Orthorhombic Ta3W2Nb from first principles

This crystal was derived from Ta3W2Mo (Cmm2; itself made from W by substitution) by replacing Mo by Nb.

Method
The geometry is from r2SCAN (our DFT code, 500 eV cutoff) under symmetry constraints. Values from the hybrid HSE06 (our DFT code) follow a separate relaxation.

Computing times, on virtual CPUs of a shared AMD EPYC server
Method | k-points | One run
r2SCAN (our DFT code) | 13×13×3 | 83 s on 1 CPU
r2SCAN+rVV10 (our DFT code) | 13×13×3 | 62 s on 1 CPU
TM (VASP) | 13×13×3 | not given
HSE06 (our DFT code) | 11×11×3 | 69 s on 4 CPUs
HISS (our DFT code) | 11×11×3 | 75 s on 4 CPUs
One run is the wall time to compute the 6-atom cell from scratch, at fixed geometry with those k-points, plus any analysis of its bands, orbitals and charges, which differs between methods.

The plasma energy is the unscreened one, from the bands' slopes on the Fermi surface, which was sampled on a fine grid of its own, and not on the k-mesh. It is not the plasmon's energy, which is shifted by transitions between bands. Among metals that have been measured, Drude fits to optical data mostly come within 10% of such values for simple and noble metals. They are up to about 40% lower for transition metals and their compounds, and lower still for strongly correlated ones. The mean over directions is a root mean square. Spin-orbit coupling can matter with Ta and W: in tests on metals with 5d elements, it lowered the plasma energy by 5% typically and 17% at most. The resistivity is only the part that phonons cause in a perfect, ordered crystal, by the Boltzmann equation with harmonic phonons and no thermal expansion. In tests, half of 74 compounds measured 1.1 to 2 times r2SCAN's value, or 1.2 to 2.1 times PBEsol's, in part from their defects. A quarter measured more, carbides often several times as much, and a few about a third less than was computed. Spin-orbit coupling is left out, and can matter with Ta or W: in tests with Ta, W, Re, Ir and Pt, leaving it out put the resistivity 4 to 36% low. The mean over directions is the inverse of the mean conductivity, and is near a polycrystal's value. HSE06 tends to make a metal's bands too wide and its moments too large, so a GGA is often nearer to measurement.

Properties
Property | r2SCAN | HSE06
Formation energy (eV/atom) | −0.021 | −0.025
Volume per atom (Å³) | 17.22 | 17.19
Resistivity from phonons at 300 K (mean over directions), in μΩ cm | 15.8 | n/a
Drude plasma energy (mean over directions), in eV | 7.01 | n/a

It has no band gap in r2SCAN. It has none in HSE06 or HISS either.

Stability
At 0 K, r2SCAN finds no imaginary vibration in a supercell of 300 atoms.

Structure
The crystal is orthorhombic, Cmm2 (No. 35), with a = 3.236 Å, b = 4.633 Å, c = 13.786 Å. Its sites are Nb 2b (0, 1/2, 0.5029); Ta 2a (0, 0, 0.6757), 2a (0, 0, 0.3297), 2b (0, 1/2, 0.1582); W 2a (0, 0, 0.9948), 2b (0, 1/2, 0.8387).